Relaxed structures: In2Ga2N3As

Films of In2Ga2N3As with (010) faces were cut to different thicknesses. Each has the bulk's composition, and bare surfaces. Indices refer to the conventional cell of the ordered crystal (Cm). The in-plane lattice was held at the bulk's, and all atoms relaxed.

In2Ga2N3As (Cm), relaxed in PBEsol:
{"group": "Cm", "cell": {"a": 13.426, "b": 3.415, "c": 6.231, "beta": 117.16}, "sites": [["As", "2a", 0.0803, 0, 0.4347], ["Ga", "2a", 0.2789, 0, 0.6058], ["Ga", "2a", 0.4938, 0.5, 0.6899], ["In", "2a", 0.2399, 0.5, 0.0735], ["In", "2a", 0.4783, 0, 0.1163], ["N", "2a", 0.0507, 0.5, 0.8735], ["N", "2a", 0.3007, 0, 0.9468], ["N", "2a", 0.3275, 0.5, 0.5093]]}

The (010) surface of In2Ga2N3As (Cm), 3.4 Å film, relaxed in PBEsol:
16
Lattice="11.9456 0.0023 0 -0.0549 6.2308 0 0 0 14.7081" pbc="T T F"
As 6.732 0.829 5.73
N 9.825 5.416 6.374
Ga 9.005 0.786 6.562
N 0.859 0.953 6.822
In 11.725 5.431 7.136
In 8.72 3.909 7.204
Ga 5.733 5.391 7.174
N 9.896 2.22 7.289
N 3.895 5.335 7.419
In 2.775 0.793 7.505
Ga 11.733 2.277 7.534
In 5.779 2.314 7.572
N 6.804 4.07 7.886
Ga 3.005 3.9 8.146
N 3.88 2.3 8.334
As 0.732 3.943 8.978

The (010) surface of In2Ga2N3As (Cm), 3.4 Å film, relaxed in r2SCAN:
16
Lattice="11.9443 -0.0181 0 -0.0656 6.2424 0 0 0 14.7081" pbc="T T F"
As 6.718 0.823 5.749
N 9.809 5.413 6.364
Ga 9.004 0.769 6.537
N 0.863 0.961 6.822
In 11.716 5.425 7.107
In 8.716 3.895 7.194
Ga 5.723 5.386 7.184
N 9.896 2.204 7.255
In 2.777 0.783 7.514
Ga 11.728 2.256 7.524
N 3.891 5.334 7.454
In 5.777 2.312 7.601
N 6.803 4.073 7.887
Ga 2.999 3.899 8.171
N 3.87 2.3 8.344
As 0.713 3.953 8.959

The (010) surface of In2Ga2N3As (Cm), 5.1 Å film, relaxed in PBEsol:
24
Lattice="11.9456 0.0023 0 -0.0549 6.2308 0 0 0 16.4162" pbc="T T F"
As 6.78 1.245 5.879
N 0.757 1.011 6.545
N 9.578 5.289 6.523
In 11.632 5.42 6.488
In 2.829 0.749 6.729
N 3.931 5.209 6.674
Ga 8.945 0.767 6.79
Ga 5.784 5.44 6.787
Ga 11.907 1.743 8.208
N 9.797 1.903 8.208
N 3.74 2.187 8.208
In 5.928 2.241 8.208
As 0.9 3.926 8.208
Ga 3.348 4.123 8.208
In 8.924 4.07 8.208
N 6.633 4.35 8.208
Ga 8.945 0.767 9.627
Ga 5.784 5.44 9.63
In 2.829 0.749 9.688
N 3.931 5.209 9.743
N 0.757 1.011 9.871
N 9.578 5.289 9.893
In 11.632 5.42 9.928
As 6.78 1.245 10.538

The (010) surface of In2Ga2N3As (Cm), 5.1 Å film, relaxed in r2SCAN:
24
Lattice="11.9443 -0.0181 0 -0.0656 6.2424 0 0 0 16.4162" pbc="T T F"
As 6.784 1.227 5.883
N 9.571 5.286 6.535
In 11.624 5.405 6.469
N 0.757 1.004 6.556
In 2.835 0.757 6.716
N 3.919 5.218 6.684
Ga 8.949 0.75 6.783
Ga 5.768 5.434 6.779
Ga 11.908 1.729 8.208
N 9.789 1.878 8.208
N 3.735 2.191 8.208
In 5.92 2.248 8.208
As 0.88 3.935 8.208
Ga 3.326 4.123 8.208
In 8.913 4.056 8.208
N 6.617 4.359 8.208
Ga 8.949 0.75 9.633
Ga 5.768 5.434 9.637
In 2.835 0.757 9.701
N 3.919 5.218 9.732
N 0.757 1.004 9.861
N 9.571 5.286 9.882
In 11.624 5.405 9.947
As 6.784 1.227 10.534

The (010) surface of In2Ga2N3As (Cm), 6.8 Å film, relaxed in PBEsol:
32
Lattice="11.9456 0.0023 0 -0.0549 6.2308 0 0 0 18.1244" pbc="T T F"
As 6.774 1.088 5.735
N 9.553 5.326 6.502
In 11.601 5.479 6.49
N 0.745 1.048 6.576
Ga 8.899 0.794 6.822
In 2.772 0.757 6.915
N 3.963 5.298 6.959
Ga 5.819 5.45 6.973
In 5.859 2.232 7.91
Ga 11.864 1.83 8.131
N 9.814 1.932 8.098
In 8.944 4.076 8.095
N 3.713 2.193 8.227
As 0.853 4.028 8.172
N 6.646 4.236 8.234
Ga 3.28 4.101 8.276
Ga 9.28 0.987 9.848
N 0.7 1.12 9.891
N 9.658 5.309 9.897
As 6.853 0.914 9.952
In 2.999 0.959 10.03
Ga 5.864 4.944 9.993
N 3.814 5.046 10.026
In 11.804 5.348 10.214
N 9.963 2.184 11.165
Ga 11.82 2.336 11.152
In 8.718 3.874 11.209
Ga 2.899 3.908 11.302
N 6.69 4.164 11.549
N 3.608 2.209 11.623
In 5.655 2.363 11.635
As 0.774 4.202 12.39

The (010) surface of In2Ga2N3As (Cm), 6.8 Å film, relaxed in r2SCAN:
32
Lattice="11.9443 -0.0181 0 -0.0656 6.2424 0 0 0 18.1244" pbc="T T F"
As 6.773 1.073 5.745
N 9.549 5.327 6.501
In 11.597 5.467 6.452
N 0.746 1.044 6.58
Ga 8.909 0.781 6.805
In 2.781 0.762 6.897
N 3.951 5.302 6.968
Ga 5.804 5.436 6.961
In 5.853 2.228 7.919
Ga 11.862 1.818 8.124
N 9.807 1.912 8.094
In 8.934 4.067 8.085
N 3.705 2.193 8.233
As 0.836 4.039 8.152
N 6.632 4.239 8.233
Ga 3.263 4.099 8.274
Ga 9.268 0.969 9.85
N 0.693 1.127 9.891
N 9.645 5.305 9.892
As 6.841 0.909 9.973
In 2.995 0.955 10.04
Ga 5.857 4.948 10
N 3.802 5.042 10.03
In 11.793 5.34 10.206
N 9.956 2.172 11.156
Ga 11.809 2.305 11.164
In 8.72 3.874 11.227
Ga 2.904 3.911 11.32
N 6.686 4.156 11.544
N 3.61 2.215 11.623
In 5.658 2.355 11.673
As 0.768 4.203 12.38

The (010) surface of In2Ga2N3As (Cm), 8.5 Å film, relaxed in PBEsol:
40
Lattice="11.9456 0.0023 0 -0.0549 6.2308 0 0 0 19.8325" pbc="T T F"
As 6.835 1.134 5.707
In 11.528 5.497 6.412
N 0.699 1.039 6.604
N 9.493 5.338 6.579
In 2.736 0.737 6.851
Ga 8.882 0.813 6.939
N 3.976 5.318 6.885
Ga 5.827 5.51 6.94
In 5.848 2.277 7.839
As 0.887 3.957 7.922
Ga 11.867 1.799 8.225
N 3.698 2.21 8.158
Ga 3.292 4.139 8.244
In 8.904 4.075 8.192
N 6.632 4.273 8.22
N 9.815 1.932 8.263
Ga 9.229 0.942 9.916
In 3.066 1.037 9.916
As 6.793 1.031 9.916
N 0.669 1.055 9.916
N 3.845 5.034 9.916
Ga 5.871 4.988 9.916
N 9.63 5.242 9.916
In 11.809 5.24 9.916
Ga 11.867 1.799 11.608
N 9.815 1.932 11.57
Ga 3.292 4.139 11.589
In 8.904 4.075 11.641
N 6.632 4.273 11.613
N 3.698 2.21 11.674
As 0.887 3.957 11.91
In 5.848 2.277 11.993
Ga 8.882 0.813 12.894
N 3.976 5.318 12.948
Ga 5.827 5.51 12.892
In 2.736 0.737 12.981
N 0.699 1.039 13.228
N 9.493 5.338 13.254
In 11.528 5.497 13.42
As 6.835 1.134 14.126

The (010) surface of In2Ga2N3As (Cm), 8.5 Å film, relaxed in r2SCAN:
40
Lattice="11.9443 -0.0181 0 -0.0656 6.2424 0 0 0 19.8325" pbc="T T F"
As 6.838 1.12 5.709
In 11.531 5.473 6.381
N 0.701 1.027 6.607
N 9.497 5.335 6.585
In 2.745 0.744 6.826
Ga 8.898 0.797 6.917
N 3.964 5.323 6.887
Ga 5.813 5.498 6.922
In 5.843 2.277 7.837
As 0.869 3.967 7.929
Ga 11.866 1.785 8.216
N 3.692 2.212 8.156
Ga 3.276 4.139 8.24
In 8.893 4.066 8.185
N 6.616 4.28 8.217
N 9.81 1.909 8.259
Ga 9.219 0.925 9.916
In 3.053 1.042 9.916
As 6.784 1.03 9.916
N 0.661 1.06 9.916
N 3.83 5.032 9.916
Ga 5.856 4.998 9.916
N 9.61 5.236 9.916
In 11.79 5.237 9.916
Ga 11.866 1.785 11.617
N 9.81 1.909 11.574
Ga 3.276 4.139 11.593
In 8.893 4.066 11.647
N 6.616 4.28 11.616
N 3.692 2.212 11.677
As 0.869 3.967 11.904
In 5.843 2.277 11.996
Ga 8.898 0.797 12.915
N 3.964 5.323 12.946
Ga 5.813 5.498 12.91
In 2.745 0.744 13.006
N 0.701 1.027 13.226
N 9.497 5.335 13.248
In 11.531 5.473 13.451
As 6.838 1.12 14.123
